Orthorhombic Sc4Pd4AgAu3 from first principles

Sc4Pd4AgAu3 was built from ScPdAg (I4mm) by replacing 75% of the Ag by Au in an ordered pattern.

We optimised the atoms and lattice with plane-wave r2SCAN, keeping the symmetry. For comparison we relaxed it with PBEsol and the machine-learned potential PET-MAD-S 1.6.

Computing times, on virtual CPUs of a shared AMD EPYC server
Method | k-points | One run
r2SCAN | 7×7×7 | 2.4 min on 2 CPUs
PBEsol | 7×7×7 | 2.6 min on 1 CPU
PET-MAD-S 1.6 | n/a | under 1 s on 1 CPU
One run is the wall time to compute the 12-atom cell from scratch, at fixed geometry with those k-points, plus any analysis of its bands, orbitals and charges, which differs between methods.

The density of states is a broadened average over interpolated bands, and can be 20% or more from the value at the Fermi level itself.

Property | Method and value
Formation energy (eV/atom) | r2SCAN gives −0.823, PBEsol gives −0.786, PET-MAD-S 1.6 gives −0.823
Volume per atom (Å³) | r2SCAN gives 17.58, PBEsol gives 17.12, PET-MAD-S 1.6 gives 17.57
Bulk modulus (GPa) | PET-MAD-S 1.6 gives 110
Density of states within 0.4 eV of E_F (states/eV per atom) | r2SCAN gives 0.50, PBEsol gives 0.53

It has no band gap in r2SCAN.

At 0 K, r2SCAN finds no imaginary vibration at the zone centre, though PBEsol finds a vibration that is very soft or unstable. Its r2SCAN energy of mixing from ScPdAg and ScPdAu in the I4mm structure is −5 meV/atom.

data_Sc4Pd4AgAu3
_symmetry_space_group_name_H-M 'Imm2'
_symmetry_Int_Tables_number 44
_cell_length_a 4.89
_cell_length_b 9.787
_cell_length_c 8.818
_cell_angle_alpha 90
_cell_angle_beta 90
_cell_angle_gamma 90
loop_
_atom_site_label
_atom_site_fract_x
_atom_site_fract_y
_atom_site_fract_z
Sc1 0 0.2476 0.0022
Sc2 0 0 0.5007
Sc3 0.5 0 0.0111
Pd1 0 0.252 0.3473
Pd2 0.5 0 0.3538
Pd3 0 0 0.8494
Au1 0 0 0.174
Ag1 0 0.5 0.1798
Au2 0 0.246 0.6715